TaZr2CGe2 (P3m1)

TaZr2CGe2 was derived from SnSi2CGe2 (P3m1; itself made from SiGe by substitution) by replacing Sn by Pb, then replacing Pb by Ta, then replacing Si by Zr.

Structure relaxed by PBEsol in the program VASP. Relaxed separately: the machine-learned potential PET-OMAD-S.

Computing times, on virtual CPUs of a shared server
Method | k-points | One run
PBEsol (VASP) | 12×12×3 | 2.7 min on 2 CPUs
PET-OMAD-S | n/a | under 1 s on 1 CPU
One run is the wall time to compute the 6-atom cell from scratch, at fixed geometry with those k-points, plus any analysis of its bands, orbitals and charges, which differs between methods.

A machine-learned potential finds that this structure, once disturbed, distorts and gains at least 703 meV per atom. The density of states is a broadened average over interpolated bands, and can be 20% or more from the value at the Fermi level itself. The formation energy's elemental references include diamond-cubic C.

Formation energy (eV/atom): PBEsol gives 0.127, PET-OMAD-S gives 0.133
Volume per atom (Å³): PBEsol gives 18.87, PET-OMAD-S gives 18.82
Density of states at E_F (states/eV per atom): PBEsol gives 0.74

It has no band gap in PBEsol, and the states at the Fermi level are mainly Zr d and Ta d.

At 0 K, PET-OMAD-S finds it unstable, with imaginary vibration at the zone centre (down to 107i cm⁻¹). In PBEsol it is unstable against its elements.

The crystal is trigonal (P3m1). Its primitive cell in POSCAR format:
TaZr2CGe2
1.0
3.2086 0 0
-1.6043 2.7788 0
0 0 12.6983
C Zr Ge Ta
1 2 2 1
Direct
0 0 0.2389
0 0 0.0747
0.3333 0.6667 0.313
0.6667 0.3333 0.8975
0.3333 0.6667 0.5307
0.6667 0.3333 0.6952